EuPtSn2Si (I4mm)

This crystal was derived from BaPtSn3 (I4mm) by replacing 33.3% of the Sn by Si in an ordered pattern, then replacing Ba by Eu.

Structure relaxed by PBEsol in our DFT code. Also run on that structure: PBEsol+U+SOC (VASP; U = 6 eV on Eu f). Relaxed separately: the hybrid HSE06 (our DFT code).

Computing times, on virtual CPUs of a shared AMD EPYC server
Method | k-points | One run
PBEsol (our DFT code) | 9×9×9 | 92 s on 1 CPU
PBEsol+U+SOC (VASP) | 9×9×9 | not given
r2SCAN (our DFT code) | 9×9×9 | 91 s on 1 CPU
HSE06 (our DFT code) | 7×7×7 | 79 s on 8 CPUs
HISS (our DFT code) | 7×7×7 | 84 s on 8 CPUs
One run is the wall time to compute the 5-atom cell from scratch, at fixed geometry with those k-points, plus any analysis of its bands, orbitals and charges, which differs between methods.

PBEsol: Without U the 4f levels lie too near the Fermi level. HSE06: An open 4f shell can settle in one of several states, which need not be the lowest. PBEsol+U+SOC: An open 4f shell can settle in one of several states; the spins' axis needn't be the easy one; the orbital moments and any gap depend on which of an open shell's states the run finds, which needn't be the lowest. HSE06 tends to make a metal's bands too wide and its moments too large, so a GGA is often nearer to measurement. Bulk EuPtSn2Si was computed with parallel spins. At its relaxed geometry under PBEsol, the lower of two antiparallel starts ends within 15 meV per magnetic atom, so the true order is left open.

The crystal is tetragonal (I4mm). Its primitive cell in extended XYZ format, in Å:
5
Lattice="0 -4.6088 0 -4.6088 0 0 2.3044 -2.3044 -5.2543" pbc="T T T"
Si 0 -4.609 -4.369
Sn -2.304 -4.609 -2.745
Sn 0 -2.304 -2.745
Eu -2.304 -2.304 -5.247
Pt -2.304 -2.304 -1.405

At 0 K, PBEsol finds no imaginary vibration at the zone centre.

Property | PBEsol | HSE06 | PBEsol+U+SOC
Formation energy (eV/atom) | −0.682 | −0.677 | n/a
Spin moment per atom (μB) | 1.37 | 1.40 | 1.39
Volume per atom (Å³) | 22.32 | 22.95 | n/a
Bulk modulus (GPa) | 85 | 81 | n/a

It has no band gap in PBEsol, and the states at the Fermi level are mainly Eu f. It has none in HSE06 or HISS either.